H2NbBiO6 (R-3)

This crystal was modelled from LiNbO3 (R-3c) by making a 1 + 1 superlattice of Nb and Bi (0001) planes, then replacing Li by H.

How was it computed?
We optimised the atoms and lattice with plane-wave PBE in Quantum ESPRESSO, keeping the symmetry. For comparison we relaxed it with the machine-learned potential SevenNet-l3i5.

Computing times, on virtual CPUs of a shared server
Method | k-points | One run
PBE (Quantum ESPRESSO) | 7×7×7 | 2.2 min on 2 CPUs
SevenNet-l3i5 | n/a | 1.5 s on 1 CPU
One run is the wall time to compute the 10-atom cell from scratch, at fixed geometry with those k-points, plus any analysis of its bands, orbitals and charges, which differs between methods.

A machine-learned potential finds that this structure, once disturbed, distorts and gains at least 208 meV per atom. Spin-orbit coupling is left out of the properties listed below, though the crystal holds Bi.

Where are the atoms?
The crystal is trigonal (R-3). Its primitive cell in JSON:
{"lattice_angstrom": [[4.7817, 0.0, 0.0], [-2.3908, 4.1411, 0.0], [-2.3908, 1.3804, 4.9588]], "species": ["H", "H", "O", "O", "O", "O", "O", "O", "Bi", "Nb"], "fractional": [[0.7523, 0.2477, 0.2568], [0.2477, 0.7523, 0.7432], [0.9355, 0.4603, 0.7391], [0.264, 0.0645, 0.7391], [0.0645, 0.5397, 0.2609], [0.4603, 0.264, 0.2609], [0.736, 0.9355, 0.2609], [0.5397, 0.736, 0.7391], [0.0, 0.0, 0.0], [0.5, 0.5, 0.5]]}

What is known of its stability?
At 0 K, SevenNet-l3i5 finds it unstable, with imaginary vibration at the zone centre (down to 1503i cm⁻¹).

What does the calculation predict?
Property | Method and value
Band gap (eV) | PBE gives 0.84
Formation energy (eV/atom) | PBE gives −1.222, SevenNet-l3i5 gives −1.179
Volume per atom (Å³) | PBE gives 9.82, SevenNet-l3i5 gives 9.97
Harmonic-mean electron mass (m_e) | PBE gives 0.861

In PBE the gap is indirect; the valence edge is mainly O p.